HfRh4In2Si (P4/mmm)

HfRh4In2Si was modelled from HfRh4Zn2Si (P4/mmm) by replacing Zn by In.

Structure relaxed by r2SCAN in our DFT code. Relaxed separately: the hybrid HSE06 (our DFT code), PBEsol (our DFT code) and the hybrid HSEsol+SOC (our DFT code).

Computing times, on virtual CPUs of a shared AMD EPYC server
Method | k-points | One run
r2SCAN (our DFT code) | 8×8×6 | 58 s on 1 CPU
PBEsol (our DFT code) | 8×8×6 | 42 s on 1 CPU
rMS-RPBEl (VASP) | 8×8×6 | not given
r2SCAN+SOC (our DFT code) | 8×8×6 | 4.1 min on 4 CPUs
HSE06 (our DFT code) | 7×7×5 | 32 s on 6 CPUs
HSEsol+SOC (our DFT code) | 7×7×5 | 99 s on 16 CPUs
PBEsol+DMFT (w2dynamics) | 10×10×6 | not given
One run is the wall time to compute the 8-atom cell from scratch, at fixed geometry with those k-points, plus any analysis of its bands, orbitals and charges, which differs between methods. DMFT's k-points and times are for primitive cells, which can have fewer atoms, and one run covers its bands and all the iterations of its loop.

HSE06 tends to make a metal's bands too wide and its moments too large, so a GGA is often nearer to measurement. HSEsol+SOC tends to make a metal's bands too wide and its moments too large, so a GGA is often nearer to measurement. HSEsol is HSE06's screened hybrid on PBEsol in place of PBE. The density of states is a broadened average over interpolated bands, and can be 20% or more from the value at the Fermi level itself.

{"space_group": "P4/mmm (No. 123)", "abc_angstrom": [4.268, 4.268, 6.867], "angles": [90, 90, 90], "sites": [["Si", "1d", 0.5, 0.5, 0.5], ["In", "1b", 0, 0, 0.5], ["In", "1c", 0.5, 0.5, 0], ["Rh", "4i", 0, 0.5, 0.2703], ["Hf", "1a", 0, 0, 0]]}

Formation energy (eV/atom): r2SCAN gives −0.651, HSE06 gives −0.799, PBEsol gives −0.614
Volume per atom (Å³): r2SCAN gives 15.64, HSE06 gives 15.53, PBEsol gives 15.43, HSEsol+SOC gives 15.16
Bulk modulus (GPa): r2SCAN gives 195, HSE06 gives 199, PBEsol gives 199
Density of states at E_F (states/eV per atom): r2SCAN gives 0.43, HSE06 gives 0.36, PBEsol gives 0.48, HSEsol+SOC gives 0.36
Shear modulus (GPa): r2SCAN gives 55, PBEsol gives 56
Debye temperature from elasticity (K): r2SCAN gives 297, PBEsol gives 300
Highest phonon at Γ (cm⁻¹): HSE06 gives 246, PBEsol gives 247

It has no band gap in r2SCAN. It has none in HSE06 or HSEsol+SOC either. Dynamical mean-field theory (PBEsol+DMFT in w2dynamics; U = 4.5 eV and J = 0.67 eV on Rh d) describes the paramagnet at 600 K. Such results depend on U and J. The paramagnet is a Fermi liquid. It has a mass enhancement of 1.1 and no large unscreened d moment.

At 0 K, PBEsol finds no imaginary vibration at the zone centre.